Relaxed structures: Ga3SbAs2

In Ga3SbAs2, every Ga atom was replaced by Al or In. Each began in the structure of Ga3SbAs2, and the atoms and the lattice relaxed within its symmetry.

Al3SbAs2 (P3m1), held on the lattice of Ga3SbAs2, relaxed in PBEsol (VASP):
{"group": "P3m1", "cell": {"a": 4.114, "c": 10.083}, "sites": [["Al", "1a", 0, 0, 0.0155], ["Al", "1b", "1/3", "2/3", 0.6519], ["Al", "1c", "2/3", "1/3", 0.3333], ["As", "1a", 0, 0, 0.2585], ["As", "1c", "2/3", "1/3", 0.5768], ["Sb", "1b", "1/3", "2/3", 0.9141]]}
